Relaxed structures: In2GaAs3

One point defect at a time was put into In2GaAs3: In-on-Ga antisite; In vacancy; As vacancy (next to 1 Ga and 3 In). The perfect cell has 30 atoms. Its lattice was held, and the atoms relaxed.

A neutral In-on-Ga antisite in In2GaAs3 (Cm), 30-atom cell, relaxed in r2SCAN:
30
Lattice="-6.3139 6.3185 2.9852 -6.3139 -6.3185 2.9852 8.4185 0 5.9705" pbc="T T T"
In -2.134 -2.085 3.001
In -6.311 -2.045 2.986
In -6.311 2.045 2.986
In -2.134 2.085 3.001
As -2.134 -4.31 4.399
As -2.134 4.31 4.399
As -6.317 -4.196 4.479
As 6.187 0 4.549
As -6.317 4.196 4.479
As -6.282 0 4.639
As -2.104 0 4.621
As 2.068 0 4.63
In -0.017 -4.235 5.934
In -0.017 4.235 5.934
In -4.203 -4.226 6.01
Ga -8.376 0 5.983
Ga -4.186 0 5.981
Ga -0.017 0 5.982
Ga 4.158 0 5.971
In -4.203 4.226 6.01
As -4.189 -1.993 7.405
As 0.019 -2.022 7.364
As 4.204 -2.006 7.377
As -4.189 1.993 7.405
As 0.019 2.022 7.364
As 4.204 2.006 7.377
In -2.069 -2.09 8.941
In -2.069 2.09 8.941
As -1.971 0 10.527
In -4.209 0 11.932

A neutral In-on-Ga antisite in In2GaAs3 (Cm), 30-atom cell, relaxed in PBEsol:
30
Lattice="-6.297 6.3027 2.9759 -6.297 -6.3027 2.9759 8.396 0 5.9518" pbc="T T T"
In -2.129 -2.078 2.993
In -6.295 -2.041 2.979
In -6.295 2.041 2.979
In -2.129 2.078 2.993
As -2.129 -4.295 4.384
As -2.129 4.295 4.384
As -6.299 -4.187 4.462
As 6.172 0 4.532
As -6.299 4.187 4.462
As -6.267 0 4.622
As -2.098 0 4.604
As 2.062 0 4.613
In -0.016 -4.225 5.918
In -0.016 4.225 5.918
In -4.191 -4.216 5.996
Ga -8.354 0 5.966
Ga -4.175 0 5.96
Ga -0.019 0 5.964
Ga 4.147 0 5.952
In -4.191 4.216 5.996
As 0.019 -2.02 7.34
As 0.019 2.02 7.34
As -4.177 -1.989 7.38
As 4.192 -2.003 7.353
As -4.177 1.989 7.38
As 4.192 2.003 7.353
In -2.063 -2.086 8.917
In -2.063 2.086 8.917
As -1.967 0 10.491
In -4.198 0 11.891

A neutral In vacancy in In2GaAs3 (Cm), 30-atom cell, spin-polarized, relaxed in r2SCAN:
29
Lattice="-6.3139 6.3185 2.9852 -6.3139 -6.3185 2.9852 8.4185 0 5.9705" pbc="T T T"
Ga -6.294 -6.251 3.03
In -2.132 -2.125 3.042
In -6.281 2.078 2.97
In -1.94 2.083 2.958
In -6.312 -2.147 3.059
As -6.343 4.311 4.401
As -2.082 4.315 4.395
As -5.999 -4.319 4.536
As -2.396 -4.326 4.497
As -6.323 0.012 4.627
As -2.109 0.012 4.625
As 2.114 -0.004 4.639
As 6.337 0.033 4.618
In -0.144 -4.225 5.935
In -4.21 4.257 5.948
In 0.101 4.27 5.907
Ga -4.22 -0.06 6.018
Ga -8.448 0.035 5.991
Ga -0.001 0.028 5.984
Ga 4.237 0.039 5.969
As -4.217 -2.219 7.195
As 0.005 -2.016 7.395
As 4.181 -1.983 7.389
As -4.275 2.009 7.388
As -0.004 2.051 7.382
As 4.291 2.052 7.384
In -2.2 -2.068 8.867
In -2.139 2.098 8.96
As -2.126 -0.012 10.568

A neutral In vacancy in In2GaAs3 (Cm), 30-atom cell, spin-polarized, relaxed in PBEsol (doubtful):
29
Lattice="-6.297 6.3027 2.9759 -6.297 -6.3027 2.9759 8.396 0 5.9518" pbc="T T T"
In -1.931 2.07 2.934
Ga -6.281 -6.211 3.049
In -2.119 -2.178 3.045
In -6.252 2.075 2.959
In -6.3 -2.181 3.059
As -6.314 4.295 4.412
As -2.087 4.3 4.384
As 2.112 0.236 4.458
As -5.918 -4.305 4.601
As -2.522 -4.315 4.58
As -6.31 0.003 4.618
As -2.077 -0.002 4.608
As 6.311 0.029 4.611
In -0.186 -4.229 5.876
Ga 0.096 -0.007 5.905
Ga 4.161 0.015 5.892
In 0.106 4.257 5.889
Ga -4.187 -0.079 5.991
Ga -8.411 0.092 6.006
In -4.187 4.307 5.994
As -4.21 -2.273 7.155
As 4.28 2.023 7.348
As 0.007 -2.026 7.366
As 4.169 -1.979 7.374
As -4.274 2.003 7.365
As -0.009 2.022 7.355
In -2.185 -2.07 8.838
In -2.132 2.083 8.939
As -2.122 -0.024 10.549

A neutral As vacancy (next to 1 Ga and 3 In) in In2GaAs3 (Cm), 30-atom cell, relaxed in r2SCAN:
29
Lattice="-6.3139 6.3185 2.9852 -6.3139 -6.3185 2.9852 8.4185 0 5.9705" pbc="T T T"
In -1.603 2.074 2.943
In -2.189 -2.063 2.987
In -6.188 2.051 2.98
In -6.297 -2.353 3.251
As -6.322 4.312 4.439
As -2.069 4.314 4.375
As -2.368 -4.275 4.456
As -6.32 -0.007 4.634
As 2.091 0.091 4.591
As 6.28 0.057 4.614
As -2.047 0.009 4.651
In -4.767 -4.179 5.837
In -0.128 -4.173 5.936
Ga -4.214 0.045 5.972
Ga 0.048 -0.025 6.021
Ga -8.411 0.055 6.022
Ga 4.179 0.053 6.014
In -4.166 4.286 5.979
In 0.023 4.268 5.966
As -4.216 -2.01 7.343
As 4.092 -1.988 7.421
As -4.267 2.049 7.385
As 0.062 2.029 7.406
As 0.096 -2.03 7.461
As 4.457 2.026 7.465
Ga 2.112 6.014 8.701
In -2.084 -2.151 8.9
In -2.116 2.14 8.938
As -2.077 0.004 10.533

A neutral As vacancy (next to 1 Ga and 3 In) in In2GaAs3 (Cm), 30-atom cell, relaxed in PBEsol:
29
Lattice="-6.297 6.3027 2.9759 -6.297 -6.3027 2.9759 8.396 0 5.9518" pbc="T T T"
In -1.551 2.127 2.817
In -2.172 -2.052 2.996
In -6.181 2.046 2.96
In -6.359 -2.346 3.251
As -2.342 -4.264 4.449
As -6.304 4.281 4.434
As -2.061 4.291 4.353
As -6.302 -0.013 4.619
As 6.243 0.04 4.622
As -2.021 0.07 4.576
As 2.094 0.067 4.584
In -4.687 -4.197 5.841
In -0.128 -4.179 5.936
Ga -4.178 0.065 5.926
In 0.033 4.271 5.931
Ga 0.036 -0.016 5.983
Ga 4.146 0.024 6.036
Ga -8.386 0.05 6.01
In -4.151 4.251 5.964
As -4.19 -1.995 7.293
As 0.049 -2.02 7.43
As -4.251 2.034 7.38
As 0.063 2.035 7.367
As 4.432 2.021 7.442
As 4.063 -2.024 7.452
Ga 2.103 6.031 8.711
In -2.111 -2.14 8.893
In -2.099 2.128 8.913
As -2.067 0.011 10.514
